Relaxed structures: LiAlO2

The amount of Cd in strained LiAlO2 was varied, by putting it in place of one Al atom in cells of 52, 28 and 16 atoms. In each cell the atoms and the lattice normal to the strained plane relaxed.

Cd substituting for Al in LiAlO2 (R-3m), under +1% of biaxial strain in the (0001) plane ({111} on the underlying cubic axes), 7.69% Cd, spin-polarized, relaxed in PBEsol (VASP):
{"group": "R-3", "cell": {"a": 10.208, "c": 14.287}, "sites": [["Al", "18f", 0.0212, 0.5893, 0.1666], ["Al", "18f", 0.05, 0.1788, 0.8323], ["Cd", "3b", 0, 0, 0.5], ["Li", "3a", 0, 0, 0], ["Li", "18f", 0.0306, 0.5933, 0.6649], ["Li", "18f", 0.0518, 0.1831, 0.3321], ["O", "6c", 0, 0, 0.2402], ["O", "18f", 0.0255, 0.5872, 0.4287], ["O", "18f", 0.0257, 0.5891, 0.9056], ["O", "18f", 0.0485, 0.176, 0.096], ["O", "18f", 0.0585, 0.2026, 0.577]]}

Cd substituting for Al in LiAlO2 (R-3m), under +1% of biaxial strain in the (0001) plane ({111} on the underlying cubic axes), 14.3% Cd, spin-polarized, relaxed in PBEsol (VASP):
{"group": "R-3", "cell": {"a": 7.491, "c": 14.396}, "sites": [["Al", "18f", 0.043, 0.2332, 0.1673], ["Cd", "3b", 0, 0, 0.5], ["Li", "3a", 0, 0, 0], ["Li", "18f", 0.0581, 0.2436, 0.6663], ["O", "6c", 0, 0, 0.2386], ["O", "18f", 0.0429, 0.2354, 0.9046], ["O", "18f", 0.0531, 0.2672, 0.4231]]}

Cd substituting for Al in LiAlO2 (R-3m), under +1% of biaxial strain in the (0001) plane ({111} on the underlying cubic axes), 25% Cd, spin-polarized, relaxed in PBEsol (VASP):
{"group": "R-3m", "cell": {"a": 5.663, "c": 14.601}, "sites": [["Al", "9e", 0, 0.5, 0], ["Cd", "3a", 0, 0, 0], ["Li", "3b", 0, 0, 0.5], ["Li", "9d", 0, 0.5, 0.5], ["O", "6c", 0, 0, 0.261], ["O", "18h", 0.033, 0.5165, 0.2573]]}
